Relaxed structures: Cs2AgF4

Films of Cs2AgF4 with (001) faces were cut to different thicknesses. Each has the bulk's composition, and bare surfaces. Indices refer to the conventional cell of the ordered crystal (I4/mmm). The in-plane lattice was held at the bulk's, and all atoms relaxed.

Cs2AgF4 (I4/mmm), relaxed in PBE (GPAW):
{"group": "I4/mmm", "cell": {"a": 4.54, "c": 14.815}, "sites": [["Ag", "2a", 0, 0, 0], ["Cs", "4e", 0, 0, 0.3556], ["F", "4c", 0, 0.5, 0], ["F", "4e", 0, 0, 0.1495]]}

The (001) surface of Cs2AgF4 (I4/mmm), 7.4 Å film, relaxed in PBE (GPAW):
7
Lattice="4.5449 0 0 0 4.5449 0 0 0 17.4091" pbc="T T F"
F 2.272 2.272 6.522
Cs 0 0 6.576
F 2.272 0 8.705
F 0 2.272 8.705
Ag 2.272 2.272 8.705
Cs 0 0 10.833
F 2.272 2.272 10.887

The (001) surface of Cs2AgF4 (I4/mmm), 14.8 Å film, relaxed in PBE (GPAW):
14
Lattice="4.5449 0 0 0 4.5449 0 0 0 24.7934" pbc="T T F"
F 2.272 2.272 6.499
Cs 0 0 6.55
F 2.272 0 8.67
F 0 2.272 8.67
Ag 2.272 2.272 8.684
Cs 0 0 10.819
F 2.272 2.272 10.892
F 0 0 13.901
Cs 2.272 2.272 13.974
Ag 0 0 16.109
F 2.272 0 16.124
F 0 2.272 16.124
Cs 2.272 2.272 18.243
F 0 0 18.294

The (001) surface of Cs2AgF4 (I4/mmm), 22.2 Å film, relaxed in PBE (GPAW):
21
Lattice="4.5449 0 0 0 4.5449 0 0 0 32.1777" pbc="T T F"
F 2.272 2.272 6.505
Cs 0 0 6.559
F 2.272 0 8.674
F 0 2.272 8.674
Ag 2.272 2.272 8.685
Cs 0 0 10.825
F 2.272 2.272 10.881
F 0 0 13.868
Cs 2.272 2.272 13.96
Ag 0 0 16.089
F 2.272 0 16.089
F 0 2.272 16.089
Cs 2.272 2.272 18.218
F 0 0 18.309
F 2.272 2.272 21.297
Cs 0 0 21.352
F 2.272 0 23.504
F 0 2.272 23.504
Ag 2.272 2.272 23.493
Cs 0 0 25.619
F 2.272 2.272 25.673
